Relaxed structures: Cu2HgSnSe2Te2

In Cu2HgSnSe2Te2, one Se atom in 8 was replaced by S, Br or Bi. All runs used one cell of 32 atoms, in which the atoms and the lattice relaxed.

Cu2HgSnSe2Te2 (C2), relaxed in PBEsol:
{"group": "C2", "cell": {"a": 13.22, "b": 6.009, "c": 6.005, "beta": 116.4}, "sites": [["Cu", "4c", 0.25, 0.4959, 0.7231], ["Hg", "2a", 0, 0.4918, 0], ["Se", "4c", 0.1415, 0.2489, 0.3912], ["Sn", "2b", 0, 0.0242, 0.5], ["Te", "4c", 0.1464, 0.7551, 0.8901]]}

S substituting for Se in Cu2HgSnSe2Te2 (C2), 1 in 8, relaxed in r2SCAN:
32
Lattice="2.6927 6.0439 -5.401 -2.6979 6.0465 5.4014 13.2809 -0.0058 0.041" pbc="T T T"
Hg 9.37 5.975 -5.321
Cu 5.268 6.024 -3.911
Se 3.494 7.542 -3.278
S 10.09 4.49 -3.246
Sn 8.038 3.18 -2.687
Sn 1.348 6.183 -2.699
Se 5.873 4.52 -2.118
Se 12.451 7.484 -2.08
Cu 10.637 5.92 -1.554
Cu 4.094 3.005 -1.483
Cu 4.058 9.058 -1.484
Te 8.888 1.55 -0.577
Te 2.252 4.581 -0.595
Te 8.885 7.603 -0.574
Te 2.195 10.621 -0.615
Hg 0.008 2.985 -0.01
Hg 6.651 6.002 0.02
Hg 13.247 9.002 0.028
Te 4.434 1.544 0.622
Te 11.045 4.567 0.631
Te 4.43 7.615 0.623
Te 11.024 10.607 0.66
Cu 9.227 2.983 1.545
Cu 2.595 6.031 1.517
Cu 9.087 9.124 1.555
Se 7.443 4.507 2.148
Se 0.805 7.543 2.124
Sn 5.294 3.157 2.729
Sn 11.922 6.197 2.724
Se 3.16 4.523 3.32
Se 9.772 7.555 3.301
Cu 8.026 6.013 3.948

S substituting for Se in Cu2HgSnSe2Te2 (C2), 1 in 8, relaxed in PBEsol:
32
Lattice="2.6723 5.9891 -5.3586 -2.6769 5.9901 5.3574 13.1786 -0.0051 0.0404" pbc="T T T"
Hg 9.299 5.911 -5.271
Cu 5.226 5.967 -3.881
Se 3.494 7.489 -3.262
S 10.04 4.465 -3.228
Sn 7.977 3.156 -2.666
Sn 1.338 6.134 -2.68
Se 5.801 4.495 -2.097
Se 12.325 7.425 -2.055
Cu 4.066 2.976 -1.474
Cu 10.557 5.862 -1.542
Cu 4.027 8.973 -1.477
Te 8.831 1.524 -0.558
Te 2.247 4.529 -0.577
Te 8.835 7.525 -0.555
Te 2.187 10.512 -0.599
Hg 0.007 2.955 -0.011
Hg 6.604 5.945 0.016
Hg 13.145 8.912 0.029
Te 4.388 1.519 0.6
Te 10.944 4.512 0.612
Te 4.384 7.533 0.601
Te 10.926 10.499 0.638
Cu 9.152 2.95 1.538
Cu 2.577 5.971 1.508
Cu 9.017 9.038 1.545
Se 7.411 4.48 2.121
Se 0.828 7.486 2.1
Sn 5.253 3.133 2.707
Sn 11.83 6.148 2.698
Se 3.109 4.496 3.302
Se 9.668 7.501 3.279
Cu 7.965 5.953 3.911

Br substituting for Se in Cu2HgSnSe2Te2 (C2), 1 in 8, relaxed in r2SCAN:
32
Lattice="2.7816 6.0442 -5.4011 -2.7386 6.0399 5.4179 13.5772 0.0476 0.0297" pbc="T T T"
Cu 5.315 5.948 -3.8
Br 10.746 4.692 -3.326
Se 3.553 7.522 -3.274
Sn 8.095 3.401 -2.782
Sn 1.4 6.167 -2.693
Se 12.879 7.653 -2.08
Se 5.768 4.45 -1.986
Cu 4.029 2.906 -1.366
Cu 4.157 8.953 -1.423
Cu 11.127 6.214 -1.329
Te 9.084 1.655 -0.678
Te 2.215 4.545 -0.558
Te 9.074 7.568 -0.579
Te 2.38 10.616 -0.567
Hg 13.536 3.016 0.031
Hg 6.733 6.055 -0.024
Hg 0.139 9.043 0.051
Te 11.458 10.673 0.581
Te 4.453 1.462 0.74
Te 11.301 4.603 0.656
Te 4.457 7.53 0.696
Cu 9.742 8.994 1.445
Cu 9.398 3.035 1.478
Cu 2.599 5.958 1.567
Se 7.607 4.533 2.122
Se 0.811 7.493 2.174
Sn 5.453 3.183 2.729
Sn -1.361 6.148 2.734
Se 3.205 4.417 3.339
Se 10.049 7.543 3.318
Cu 8.178 6.081 3.887
Hg 3.986 6.339 5.034

Br substituting for Se in Cu2HgSnSe2Te2 (C2), 1 in 8, relaxed in PBEsol:
32
Lattice="2.7509 5.9954 -5.3674 -2.7177 5.9901 5.3781 13.4341 0.0367 0.0212" pbc="T T T"
Cu 5.264 5.902 -3.786
Br 10.591 4.64 -3.329
Se 3.547 7.478 -3.263
Sn 8.013 3.342 -2.738
Sn 1.385 6.124 -2.677
Se 12.699 7.581 -2.069
Se 5.702 4.434 -1.979
Cu 4 2.88 -1.372
Cu 10.982 6.12 -1.355
Cu 4.11 8.889 -1.428
Te 9.004 1.612 -0.646
Te 8.984 7.49 -0.576
Te 2.352 10.522 -0.56
Te 2.219 4.505 -0.546
Hg 13.408 2.979 0.022
Hg 6.672 5.987 -0.008
Hg 0.117 8.962 0.036
Te 11.171 4.541 0.623
Te 11.303 10.566 0.557
Te 4.389 1.446 0.71
Te 4.406 7.471 0.666
Cu 9.598 8.918 1.433
Cu 9.307 3 1.477
Cu 2.574 5.919 1.552
Se 7.56 4.506 2.098
Se 0.829 7.454 2.138
Sn 5.392 3.16 2.702
Sn -1.352 6.113 2.705
Se 3.136 4.392 3.304
Se 9.905 7.495 3.294
Cu 8.096 6.019 3.859
Hg 3.933 6.253 5.013

Bi substituting for Se in Cu2HgSnSe2Te2 (C2), 1 in 8, relaxed in r2SCAN:
32
Lattice="2.7244 6.0916 -5.4252 -2.7038 6.0632 5.4038 13.4828 0.0225 0.096" pbc="T T T"
Cu 5.351 6.084 -3.862
Se 3.513 7.578 -3.305
Bi 10.538 4.603 -3.153
Sn 8.059 3.234 -2.709
Sn 14.842 6.248 -2.622
Se 5.858 4.517 -2.085
Se 12.748 7.734 -2.075
Cu 4.061 3.008 -1.487
Cu 4.164 9.062 -1.496
Cu 11.009 6.339 -1.23
Te 8.881 1.575 -0.595
Te 2.199 4.58 -0.62
Te 8.909 7.63 -0.592
Te 2.371 10.677 -0.57
Hg 0.123 9.11 0.028
Hg 13.444 3.01 0.092
Hg 6.66 5.979 0.056
Hg 6.688 12.012 0.086
Te 4.448 1.578 0.628
Te 4.447 7.61 0.635
Te 11.322 10.723 0.604
Te 11.222 4.648 0.694
Cu 9.658 8.951 1.45
Cu 9.326 3.042 1.469
Cu 2.583 6.035 1.483
Se 0.8 7.543 2.131
Se 7.551 4.547 2.187
Sn 5.362 3.206 2.71
Sn -1.328 6.156 2.756
Se 3.182 4.527 3.275
Se 9.981 7.547 3.352
Cu 8.085 6.13 3.958

Bi substituting for Se in Cu2HgSnSe2Te2 (C2), 1 in 8, relaxed in PBEsol:
32
Lattice="2.6996 6.0252 -5.3665 -2.6831 6.0143 5.3626 13.3871 0.018 0.1038" pbc="T T T"
Cu 5.298 6.009 -3.802
Se 3.51 7.511 -3.268
Bi 10.489 4.57 -3.118
Sn 8.002 3.212 -2.69
Sn 14.733 6.18 -2.573
Se 5.793 4.473 -2.041
Se 12.635 7.68 -2.038
Cu 4.027 2.964 -1.469
Cu 4.126 8.96 -1.47
Cu 10.934 6.289 -1.201
Te 8.826 1.549 -0.571
Te 2.199 4.517 -0.582
Te 8.843 7.539 -0.559
Te 2.373 10.563 -0.526
Hg 0.118 9.023 0.032
Hg 13.347 2.968 0.099
Hg 6.612 5.911 0.074
Hg 6.625 11.914 0.083
Te 4.398 1.545 0.624
Te 4.403 7.522 0.636
Te 11.23 10.612 0.607
Te 11.134 4.592 0.677
Cu 9.596 8.858 1.45
Cu 9.262 3.017 1.461
Cu 2.555 5.974 1.489
Se 0.814 7.486 2.115
Se 7.534 4.519 2.179
Sn 5.328 3.187 2.692
Sn -1.323 6.1 2.742
Se 3.132 4.494 3.269
Se 9.88 7.491 3.346
Cu 8.027 6.075 3.936
